Ru2CuNiAl4 (P4mm)

This crystal was derived from Ru2PtNiAl4 (P4mm; itself made from NiAl by substitution) by replacing Pt by Cu.

The geometry is from r2SCAN (our DFT code, 500 eV cutoff) under symmetry constraints. Values from the hybrid HISS+SOC (our DFT code), PBEsol (our DFT code) and the machine-learned potential PET-OMat-S follow a separate relaxation.

Computing times, on virtual CPUs of a shared AMD EPYC server
Method | k-points | One run
r2SCAN (our DFT code) | 13×13×4 | 84 s on 1 CPU
PBEsol (our DFT code) | 13×13×4 | 52 s on 1 CPU
r2SCAN (our DFT code, second run) | 13×13×4 | 43 s on 1 CPU
TM (VASP) | 13×13×4 | not given
HISS+SOC (our DFT code) | 11×11×3 | 1.9 min on 16 CPUs
PET-OMat-S | n/a | under 1 s on 1 CPU
One run is the wall time to compute the 8-atom cell from scratch, at fixed geometry with those k-points, plus any analysis of its bands, orbitals and charges, which differs between methods.

The properties listed below are for a state with no moment on Ni. HISS+SOC tends to make a metal's bands too wide and its moments too large, so a GGA is often nearer to measurement. HISS is a doubly range-separated hybrid on PBE, with exact exchange only at middle range. The density of states is a broadened average over interpolated bands, and can be 20% or more from the value at the Fermi level itself.

The crystal is tetragonal (P4mm). Its primitive cell in POSCAR format:
Ru2CuNiAl4
1.0
2.997 0 0
0 2.997 0
0 0 11.4521
Al Ni Ru Cu
4 1 2 1
Direct
0.5 0.5 0.1188
0.5 0.5 0.3773
0.5 0.5 0.6259
0.5 0.5 0.8769
0 0 0.0064
0 0 0.4937
0 0 0.7567
0 0 0.2442

Property | Method and value
Formation energy (eV/atom) | r2SCAN gives −0.619, PBEsol gives −0.567, PET-OMat-S gives −0.569
Volume per atom (Å³) | r2SCAN gives 12.86, HISS+SOC gives 12.74, PBEsol gives 12.79, PET-OMat-S gives 13.15
Bulk modulus (GPa) | r2SCAN gives 180, PBEsol gives 179, PET-OMat-S gives 160
Density of states at E_F (states/eV per atom) | r2SCAN gives 0.48, HISS+SOC gives 0.22, PBEsol gives 0.56
Shear modulus (GPa) | r2SCAN gives 76, PBEsol gives 79, PET-OMat-S gives 83
Debye temperature from elasticity (K) | r2SCAN gives 470, PBEsol gives 478, PET-OMat-S gives 489

It has no band gap in r2SCAN, and the states at the Fermi level are mainly Ru d and Al p. It has none in HISS+SOC either.

At 0 K, PBEsol finds no imaginary vibration at the zone centre.